Relaxed structures: ScBiSbInO6

Hydrostatic pressure was applied to ScBiSbInO6. The atoms and the lattice relaxed at each pressure.

ScBiSbInO6 (R3), relaxed in r2SCAN:
{"group": "R3", "cell": {"a": 5.872, "c": 14.978}, "sites": [["Bi", "3a", 0, 0, 0.5089], ["In", "3a", 0, 0, 0.7131], ["O", "9b", 0.134, 0.7627, 0.7736], ["O", "9b", 0.1387, 0.3582, 0.2735], ["Sb", "3a", 0, 0, 0.0187], ["Sc", "3a", 0, 0, 0.2186]]}

ScBiSbInO6 (R3), at 2 GPa, relaxed in r2SCAN:
{"group": "R3", "cell": {"a": 5.824, "c": 14.602}, "sites": [["Bi", "3a", 0, 0, 0.5053], ["In", "3a", 0, 0, 0.7151], ["O", "9b", 0.1191, 0.7449, 0.774], ["O", "9b", 0.1211, 0.3588, 0.2748], ["Sb", "3a", 0, 0, 0.0142], ["Sc", "3a", 0, 0, 0.2196]]}

ScBiSbInO6 (R3), at 2 GPa, relaxed in PBEsol:
{"group": "R3", "cell": {"a": 5.764, "c": 14.32}, "sites": [["Bi", "3a", 0, 0, 0.5005], ["In", "3a", 0, 0, 0.7167], ["O", "9b", 0.0974, 0.357, 0.2768], ["O", "9b", 0.1018, 0.7253, 0.7752], ["Sb", "3a", 0, 0, 0.0076], ["Sc", "3a", 0, 0, 0.2198]]}

ScBiSbInO6 (R3), at 4 GPa, relaxed in r2SCAN:
{"group": "R3", "cell": {"a": 5.788, "c": 14.292}, "sites": [["Bi", "3a", 0, 0, 0.4978], ["In", "3a", 0, 0, 0.283], ["O", "9b", 0.0258, 0.4434, 0.0573], ["O", "9b", 0.0431, 0.599, 0.559], ["Sb", "3a", 0, 0, 0.9899], ["Sc", "3a", 0, 0, 0.7797]]}

ScBiSbInO6 (R3), at 4 GPa, relaxed in PBEsol:
{"group": "R3", "cell": {"a": 5.74, "c": 14.086}, "sites": [["Bi", "3a", 0, 0, 0.498], ["In", "3a", 0, 0, 0.7181], ["O", "9b", 0.0925, 0.3571, 0.2778], ["O", "9b", 0.0987, 0.7209, 0.7755], ["Sb", "3a", 0, 0, 0.0043], ["Sc", "3a", 0, 0, 0.2202]]}

ScBiSbInO6 (R3), at 6 GPa, relaxed in r2SCAN:
{"group": "R3", "cell": {"a": 5.762, "c": 14.034}, "sites": [["Bi", "3a", 0, 0, 0.5004], ["In", "3a", 0, 0, 0.2813], ["O", "9b", 0.026, 0.4361, 0.0562], ["O", "9b", 0.045, 0.6059, 0.5588], ["Sb", "3a", 0, 0, 0.9935], ["Sc", "3a", 0, 0, 0.7791]]}

ScBiSbInO6 (R3), at 6 GPa, relaxed in PBEsol:
{"group": "R3", "cell": {"a": 5.722, "c": 13.887}, "sites": [["Bi", "3a", 0, 0, 0.5039], ["In", "3a", 0, 0, 0.2805], ["O", "9b", 0.0238, 0.4228, 0.0547], ["O", "9b", 0.0456, 0.6154, 0.5576], ["Sb", "3a", 0, 0, 0.9985], ["Sc", "3a", 0, 0, 0.7794]]}

ScBiSbInO6 (R3), at 8 GPa, relaxed in r2SCAN:
{"group": "R3", "cell": {"a": 5.742, "c": 13.816}, "sites": [["Bi", "3a", 0, 0, 0.5026], ["In", "3a", 0, 0, 0.2797], ["O", "9b", 0.0261, 0.4312, 0.0553], ["O", "9b", 0.0465, 0.6106, 0.5587], ["Sb", "3a", 0, 0, 0.9966], ["Sc", "3a", 0, 0, 0.7785]]}

ScBiSbInO6 (R3), at 8 GPa, relaxed in PBEsol:
{"group": "R3", "cell": {"a": 5.708, "c": 13.69}, "sites": [["Bi", "3a", 0, 0, 0.5058], ["In", "3a", 0, 0, 0.279], ["O", "9b", 0.0241, 0.4204, 0.054], ["O", "9b", 0.0469, 0.618, 0.5575], ["Sb", "3a", 0, 0, 0.0011], ["Sc", "3a", 0, 0, 0.7788]]}
